Crystal record: Eu12Zn6Ge (Im-3)

The starting structure is that of Y12Ni6Pb (Im-3), with Y replaced by Eu, Pb replaced by Ge, and Ni replaced by Zn.

Method
VASP relaxed the atoms and the lattice in PBE+U, with PBE PAW potentials (Zn, Ge_d, Eu), a 520 eV cutoff, Gaussian smearing of 0.1 eV, U = 6 eV on Eu f and 4×4×4 k-points along the computed cell's own vectors. The spins are collinear and spin–orbit coupling is left out, so no moment has an orbital part. An atom's moment is the part within a sphere round it, so the atoms' moments needn't add up to the cell's. In a test, a search of spin orders like the one below ended with antiparallel spins for three in four known antiferromagnets, and with parallel ones for seven in eight ferromagnets.

Computing times, on virtual CPUs of a shared server
Method | k-points | Work | Runs | Total CPU time
PBE+U (VASP) | 4×4×4 | 1 cell of 19 atoms, relaxed | 6 | 93 h
A total includes any relaxation, mostly from another method's geometry, and further runs for band edges, spin states, other properties or references, whose cells and meshes can differ.

The PBE+U formation energy is against the pure elements, each relaxed by the same method, and has no fitted corrections. In a test on known compounds, such values lay typically 0.05 eV per atom from measured enthalpies, and over 0.18 in one case of ten. It doesn't show whether the crystal is stable against other compounds.

Results
Net spin moment of the 19-atom cell: PBE+U gives 90.79 μB
Formation energy: PBE+U gives −0.187 eV/atom
Volume: PBE+U gives 33.37 Å³ per atom

In PBE+U the state given has parallel spins, and no gap or one of under 0.1 eV. Its spins started with sizes of 7 μB on Eu. The crystal was first relaxed from a start with parallel spins, and two other patterns of signs were then tried at that geometry. The first state is the one given. The nearest other had antiparallel spins that don't cancel, with a net moment of 76.45 μB for this cell, and lay 11 meV per atom of Eu above it. An order that wasn't tried may lie lower. The relaxation kept the symmetry of the atoms and their starting spins. Any distortions of under 0.02 Å were then averaged out.

Structure
The crystal is cubic (Im-3). Its 19-atom cell in JSON:
{"lattice_angstrom": [[-5.4118, 5.4118, 5.4118], [5.4118, -5.4118, 5.4118], [5.4118, 5.4118, -5.4118]], "species": ["Zn", "Zn", "Zn", "Zn", "Zn", "Zn", "Ge", "Eu", "Eu", "Eu", "Eu", "Eu", "Eu", "Eu", "Eu", "Eu", "Eu", "Eu", "Eu"], "fractional": [[0.8824, 0.3824, 0.5], [0.3824, 0.5, 0.8824], [0.6176, 0.5, 0.1176], [0.1176, 0.6176, 0.5], [0.5, 0.8824, 0.3824], [0.5, 0.1176, 0.6176], [0.0, 0.0, 0.0], [0.474, 0.1872, 0.2868], [0.8128, 0.2868, 0.0996], [0.0996, 0.8128, 0.2868], [0.8128, 0.7132, 0.526], [0.1872, 0.2868, 0.474], [0.7132, 0.526, 0.8128], [0.9004, 0.1872, 0.7132], [0.2868, 0.0996, 0.8128], [0.7132, 0.9004, 0.1872], [0.1872, 0.7132, 0.9004], [0.2868, 0.474, 0.1872], [0.526, 0.8128, 0.7132]]}

Spin moments in μB, in the same order of atoms:
PBE+U: 0.04 0.04 0.04 0.04 0.04 0.04 −0.07 6.84 6.84 6.84 6.84 6.84 6.84 6.84 6.84 6.84 6.84 6.84 6.84